Relaxed structures: ScNbO4

Films of ScNbO4 with (001) faces were cut to different thicknesses. Each has the bulk's composition, and bare surfaces. Indices refer to the conventional cell of the ordered crystal (P2/c). The in-plane lattice was held at the bulk's, and all atoms relaxed.

The (001) surface of ScNbO4 (P2/c), 5.1 Å film, relaxed in PBEsol (Quantum ESPRESSO):
12
Lattice="4.8027 0 0 0 5.6562 0 0 0 17.4331" pbc="T T F"
O 0.085 2.445 6.624
O 0.123 5.234 6.648
Sc 3.84 0.999 7.531
Nb 0.88 3.852 7.533
O 2.546 4.846 8.053
O 2.188 2.082 8.224
O 0.105 3.574 9.209
O 4.55 0.811 9.38
Nb 1.414 1.804 9.9
Sc 3.256 4.657 9.902
O 2.17 0.422 10.785
O 2.209 3.211 10.809

The (001) surface of ScNbO4 (P2/c), 7.6 Å film, relaxed in PBEsol (Quantum ESPRESSO):
18
Lattice="4.8027 0 0 0 5.6562 0 0 0 19.9692" pbc="T T F"
O 0.118 2.359 6.633
O 0.116 5.148 6.643
Sc 3.714 0.933 7.43
Nb 0.957 3.789 7.508
O 2.555 4.865 8.075
O 2.186 2.128 8.364
O 4.655 0.668 9.186
O 0.102 3.5 9.159
Nb 1.122 1.81 9.985
Sc 3.524 4.724 9.985
O 2.392 0.668 10.783
O 2.142 3.5 10.81
O 0.059 2.128 11.605
O 4.492 4.865 11.895
Sc 3.333 0.933 12.539
Nb 1.287 3.789 12.461
O 2.126 2.359 13.336
O 2.129 5.148 13.327

The (001) surface of ScNbO4 (P2/c), 10.1 Å film, relaxed in PBEsol (Quantum ESPRESSO):
24
Lattice="4.8027 0 0 0 5.6562 0 0 0 22.5053" pbc="T T F"
O 0.187 2.421 6.615
O 0.085 5.214 6.621
Sc 3.788 1.028 7.461
Nb 0.936 3.877 7.506
O 2.536 4.97 8.055
O 2.244 2.238 8.377
O 0.093 3.568 9.141
O 4.688 0.739 9.209
Sc 3.389 4.709 9.912
Nb 1.252 1.849 9.976
O 2.402 0.66 10.813
O 2.13 3.451 10.913
O 0.065 2.205 11.592
O 4.596 4.996 11.692
Nb 0.943 3.807 12.529
Sc 3.609 0.947 12.593
O 2.31 4.917 13.296
O 2.102 2.089 13.365
O 4.753 3.418 14.128
O 4.462 0.686 14.451
Nb 1.259 1.779 14.999
Sc 3.21 4.629 15.045
O 2.11 0.442 15.884
O 2.008 3.235 15.89
